Relaxed structures: Ti2CuAl

In Ti2CuAl, every Cu atom was replaced by Co, Ru or Rh. Each began in the structure of Ti2CuAl, and the atoms and the lattice relaxed within its symmetry.

Ti2CuAl (P4/mmm), relaxed in PBEsol (Quantum ESPRESSO):
{"group": "P4/mmm", "cell": {"a": 3.81, "c": 4.029}, "sites": [["Al", "1c", 0.5, 0.5, 0], ["Cu", "1a", 0, 0, 0], ["Ti", "2e", 0, 0.5, 0.5]]}

Ti2RuAl (P4/mmm), relaxed in PBEsol (Quantum ESPRESSO):
{"group": "P4/mmm", "cell": {"a": 4.257, "c": 3.263}, "sites": [["Al", "1c", 0.5, 0.5, 0], ["Ru", "1a", 0, 0, 0], ["Ti", "2e", 0, 0.5, 0.5]]}
